Relaxed structures: SnGe2Si5

In SnGe2Si5, every Sn atom was replaced by C or Pb. Each began in the structure of SnGe2Si5, and the atoms and the lattice relaxed within its symmetry.

SnGe2Si5 (Pmm2), relaxed in r2SCAN (VASP):
{"group": "Pmm2", "cell": {"a": 3.976, "b": 3.98, "c": 11.303}, "sites": [["Ge", "1b", 0, 0.5, 0.6343], ["Ge", "1c", 0.5, 0, 0.8771], ["Si", "1a", 0, 0, 0.2315], ["Si", "1a", 0, 0, 0.7558], ["Si", "1b", 0, 0.5, 0.1159], ["Si", "1d", 0.5, 0.5, 0.5135], ["Si", "1d", 0.5, 0.5, 0.999], ["Sn", "1c", 0.5, 0, 0.3729]]}

SnGe2Si5 (Pmm2), relaxed in PBEsol (VASP):
{"group": "Pmm2", "cell": {"a": 3.97, "b": 3.974, "c": 11.28}, "sites": [["Ge", "1b", 0, 0.5, 0.6343], ["Ge", "1c", 0.5, 0, 0.8772], ["Si", "1a", 0, 0, 0.2314], ["Si", "1a", 0, 0, 0.7558], ["Si", "1b", 0, 0.5, 0.1159], ["Si", "1d", 0.5, 0.5, 0.5135], ["Si", "1d", 0.5, 0.5, 0.999], ["Sn", "1c", 0.5, 0, 0.3729]]}

SnGe2Si5 (Pmm2), relaxed in LDA (GPAW):
{"group": "Pmm2", "cell": {"a": 3.947, "b": 3.951, "c": 11.207}, "sites": [["Ge", "1b", 0, 0.5, 0.634], ["Ge", "1c", 0.5, 0, 0.8773], ["Si", "1a", 0, 0, 0.2319], ["Si", "1a", 0, 0, 0.7557], ["Si", "1b", 0, 0.5, 0.1162], ["Si", "1d", 0.5, 0.5, 0.5129], ["Si", "1d", 0.5, 0.5, 0.9994], ["Sn", "1c", 0.5, 0, 0.3728]]}

SnGe2Si5 (Pmm2), relaxed in r2SCAN+rVV10 (VASP):
{"group": "Pmm2", "cell": {"a": 3.973, "b": 3.977, "c": 11.299}, "sites": [["Ge", "1b", 0, 0.5, 0.6345], ["Ge", "1c", 0.5, 0, 0.8772], ["Si", "1a", 0, 0, 0.2309], ["Si", "1a", 0, 0, 0.7559], ["Si", "1b", 0, 0.5, 0.1157], ["Si", "1d", 0.5, 0.5, 0.5138], ["Si", "1d", 0.5, 0.5, 0.9991], ["Sn", "1c", 0.5, 0, 0.3728]]}

SnGe2Si5 (Pmm2), relaxed in SCAN+rVV10 (VASP):
{"group": "Pmm2", "cell": {"a": 3.96, "b": 3.96, "c": 11.253}, "sites": [["Ge", "1b", 0, 0.5, 0.6342], ["Ge", "1c", 0.5, 0, 0.8766], ["Si", "1a", 0, 0, 0.2316], ["Si", "1a", 0, 0, 0.7557], ["Si", "1b", 0, 0.5, 0.1159], ["Si", "1d", 0.5, 0.5, 0.5139], ["Si", "1d", 0.5, 0.5, 0.9989], ["Sn", "1c", 0.5, 0, 0.3731]]}

CGe2Si5 (Pmm2), relaxed in r2SCAN (VASP):
{"group": "Pmm2", "cell": {"a": 3.679, "b": 3.687, "c": 10.526}, "sites": [["C", "1b", 0, 0.5, 0.6267], ["Ge", "1b", 0, 0.5, 0.1232], ["Ge", "1c", 0.5, 0, 0.3966], ["Si", "1a", 0, 0, 0.2602], ["Si", "1a", 0, 0, 0.7205], ["Si", "1c", 0.5, 0, 0.8537], ["Si", "1d", 0.5, 0.5, 0.5337], ["Si", "1d", 0.5, 0.5, 0.9853]]}

CGe2Si5 (Pmm2), relaxed in PBEsol (VASP):
{"group": "Pmm2", "cell": {"a": 3.674, "b": 3.677, "c": 10.507}, "sites": [["C", "1b", 0, 0.5, 0.6268], ["Ge", "1b", 0, 0.5, 0.1231], ["Ge", "1c", 0.5, 0, 0.3978], ["Si", "1a", 0, 0, 0.2609], ["Si", "1a", 0, 0, 0.7184], ["Si", "1c", 0.5, 0, 0.8523], ["Si", "1d", 0.5, 0.5, 0.5362], ["Si", "1d", 0.5, 0.5, 0.9846]]}

CGe2Si5 (Pmm2), relaxed in LDA (GPAW):
{"group": "Pmm2", "cell": {"a": 3.655, "b": 3.657, "c": 10.461}, "sites": [["C", "1b", 0, 0.5, 0.627], ["Ge", "1b", 0, 0.5, 0.1228], ["Ge", "1c", 0.5, 0, 0.398], ["Si", "1a", 0, 0, 0.261], ["Si", "1a", 0, 0, 0.7184], ["Si", "1c", 0.5, 0, 0.8521], ["Si", "1d", 0.5, 0.5, 0.5367], ["Si", "1d", 0.5, 0.5, 0.9841]]}

CGe2Si5 (Pmm2), relaxed in SCAN+rVV10 (VASP):
{"group": "Pmm2", "cell": {"a": 3.665, "b": 3.677, "c": 10.486}, "sites": [["C", "1b", 0, 0.5, 0.6265], ["Ge", "1b", 0, 0.5, 0.1236], ["Ge", "1c", 0.5, 0, 0.3969], ["Si", "1a", 0, 0, 0.2602], ["Si", "1a", 0, 0, 0.7202], ["Si", "1c", 0.5, 0, 0.8537], ["Si", "1d", 0.5, 0.5, 0.5336], ["Si", "1d", 0.5, 0.5, 0.9853]]}

PbGe2Si5 (Pmm2), relaxed in PBEsol (VASP):
{"group": "Pmm2", "cell": {"a": 3.987, "b": 3.99, "c": 11.408}, "sites": [["Ge", "1b", 0, 0.5, 0.6376], ["Ge", "1c", 0.5, 0, 0.8772], ["Pb", "1c", 0.5, 0, 0.3727], ["Si", "1a", 0, 0, 0.2258], ["Si", "1a", 0, 0, 0.7575], ["Si", "1b", 0, 0.5, 0.1126], ["Si", "1d", 0.5, 0.5, 0.519], ["Si", "1d", 0.5, 0.5, 0.9975]]}

PbGe2Si5 (Pmm2), relaxed in LDA (GPAW):
{"group": "Pmm2", "cell": {"a": 3.964, "b": 3.967, "c": 11.324}, "sites": [["Ge", "1b", 0, 0.5, 0.6371], ["Ge", "1c", 0.5, 0, 0.8773], ["Pb", "1c", 0.5, 0, 0.3727], ["Si", "1a", 0, 0, 0.2265], ["Si", "1a", 0, 0, 0.7573], ["Si", "1b", 0, 0.5, 0.1131], ["Si", "1d", 0.5, 0.5, 0.5181], ["Si", "1d", 0.5, 0.5, 0.9979]]}

PbGe2Si5 (Pmm2), relaxed in r2SCAN+rVV10 (VASP):
{"group": "Pmm2", "cell": {"a": 3.993, "b": 3.998, "c": 11.437}, "sites": [["Ge", "1b", 0, 0.5, 0.6382], ["Ge", "1c", 0.5, 0, 0.8773], ["Pb", "1c", 0.5, 0, 0.3727], ["Si", "1a", 0, 0, 0.2246], ["Si", "1a", 0, 0, 0.7579], ["Si", "1b", 0, 0.5, 0.1121], ["Si", "1d", 0.5, 0.5, 0.5199], ["Si", "1d", 0.5, 0.5, 0.9972]]}

PbGe2Si5 (Pmm2), relaxed in SCAN+rVV10 (VASP):
{"group": "Pmm2", "cell": {"a": 3.972, "b": 3.976, "c": 11.355}, "sites": [["Ge", "1b", 0, 0.5, 0.6371], ["Ge", "1c", 0.5, 0, 0.8769], ["Pb", "1c", 0.5, 0, 0.3732], ["Si", "1a", 0, 0, 0.2269], ["Si", "1a", 0, 0, 0.7571], ["Si", "1b", 0, 0.5, 0.1132], ["Si", "1d", 0.5, 0.5, 0.5182], ["Si", "1d", 0.5, 0.5, 0.9974]]}
